Monoclinic Ir3PtAl4 from first principles

This crystal was built from Co3CuAl4 (P2/m; itself made from Al by substitution) by replacing Co by Ir, then replacing Cu by Pt.

How was it computed?
r2SCAN: meta-GGA DFT (VASP), gave the structure
HSE06: hybrid DFT (VASP), at the r2SCAN geometry
PBEsol: plane-wave DFT (VASP), relaxed for itself

Computing times, on virtual CPUs of a shared Intel Xeon server
Method | k-points | One run
r2SCAN (VASP) | 10×14×5 | 3.6 min on 8 CPUs
PBEsol (VASP) | 10×14×5 | 5 min on 1 CPU
MVS (VASP) | 10×14×5 | 7.1 min on 4 CPUs
rSCAN (VASP) | 10×14×5 | 8.7 min on 4 CPUs
HSE06 (VASP) | 8×12×4 | 27 min on 16 CPUs
M06-SX (VASP) | 8×12×4 | 30 min on 16 CPUs
RPA@r2SCAN (VASP) | n/a | 3.2 h on 16 CPUs
One run is the wall time to compute the 8-atom cell from scratch, at fixed geometry with those k-points, plus any analysis of its bands, orbitals and charges, which differs between methods. HSE06 (VASP) takes its exact exchange from every second k-point along each axis. M06-SX (VASP) takes its exact exchange from every second k-point along each axis. The RPA's time for a cell covers about twenty starts of its program, on the primitive cell and several k-meshes, which count as one run.

Optical values are for the mean permittivity over polarisations, from direct transitions, broadened by 0.1 eV or more, and lack excitons, local fields and phonons. They have a k-mesh of their own (14×20×8), which can leave them a few per cent off. Free electrons have Gaussian fillings of 0.2 eV here, and an assumed damping of 0.1 eV. In tests on known metals, the reflectance of orange or red light was typically 5 points off, but up to 30 in coloured ones such as copper and gold. In tests on known crystals, the index and extinction at 193 nm were typically 0.1 off, and at times 0.6. HSE06 tends to make a metal's bands too wide and its moments too large, so a GGA is often nearer to measurement. The density of states is a broadened average over interpolated bands, and can be 20% or more from the value at the Fermi level itself.

Where are the atoms?
{"space_group": "P2/m (No. 10)", "abc_angstrom": [4.308, 2.926, 9.045], "angles": [90, 100.91, 90], "sites": [["Al", "2m", 0.121, 0, 0.7396], ["Al", "1b", 0, 0.5, 0], ["Al", "1g", 0.5, 0, 0.5], ["Ir", "1f", 0, 0.5, 0.5], ["Ir", "2n", 0.3704, 0.5, 0.263], ["Pt", "1d", 0.5, 0, 0]]}

What does the calculation predict?
Property | Method and value
Formation energy (eV/atom) | r2SCAN gives −0.918, PBEsol gives −0.827
Volume per atom (Å³) | r2SCAN gives 13.99, PBEsol gives 13.92
Reflectance at 589 nm (%) | r2SCAN gives 51.1, PBEsol gives 52.7
Refractive index at 589 nm | r2SCAN gives 2.91, PBEsol gives 2.94
Extinction coefficient at 193 nm | r2SCAN gives 1.83, PBEsol gives 1.91
Density of states at E_F (states/eV per atom) | r2SCAN gives 0.32, HSE06 gives 0.25, PBEsol gives 0.35

It has no band gap in r2SCAN. It has none in HSE06 or M06-SX either.

What is known of its stability?
At 0 K, the machine-learned potential PET-MAD-S 1.6 finds no imaginary vibration in a supercell of 64 atoms. The RPA's numerical error is about 5 meV per atom in a crystal with a clear gap and 15 in one without, or at times three times that, so it doesn't resolve smaller differences. In RPA@r2SCAN (VASP), at the r2SCAN geometry, this crystal's formation energy from the elements is −0.846 eV/atom.